Relaxed structures: Al3BSb4

A uniaxial stress strained Al3BSb4 along [001]. Positive strain is tensile. The atoms and the rest of the lattice relaxed, so that the only stress is the imposed one.

Al3BSb4 (P-43m), -1% uniaxial strain along [001], relaxed in PBE:
{"group": "P-42m", "cell": {"a": 6.016, "c": 5.936}, "sites": [["Al", "1c", 0, 0, 0.5], ["Al", "2e", 0, 0.5, 0], ["B", "1b", 0.5, 0.5, 0.5], ["Sb", "4n", 0.2713, 0.2713, 0.2712]]}

Al3BSb4 (P-43m), -2% uniaxial strain along [001], relaxed in PBE:
{"group": "P-42m", "cell": {"a": 6.036, "c": 5.876}, "sites": [["Al", "1c", 0, 0, 0.5], ["Al", "2e", 0, 0.5, 0], ["B", "1b", 0.5, 0.5, 0.5], ["Sb", "4n", 0.2713, 0.2713, 0.2712]]}

Al3BSb4 (P-43m), -3% uniaxial strain along [001], relaxed in PBE:
{"group": "P-42m", "cell": {"a": 6.056, "c": 5.816}, "sites": [["Al", "1c", 0, 0, 0.5], ["Al", "2e", 0, 0.5, 0], ["B", "1b", 0.5, 0.5, 0.5], ["Sb", "4n", 0.2713, 0.2713, 0.2712]]}

Al3BSb4 (P-43m), -3% uniaxial strain along [001], other dimensions held, relaxed in PBE:
{"group": "P-42m", "cell": {"a": 5.996, "c": 5.816}, "sites": [["Al", "1c", 0, 0, 0.5], ["Al", "2e", 0, 0.5, 0], ["B", "1b", 0.5, 0.5, 0.5], ["Sb", "4n", 0.2713, 0.2713, 0.2713]]}
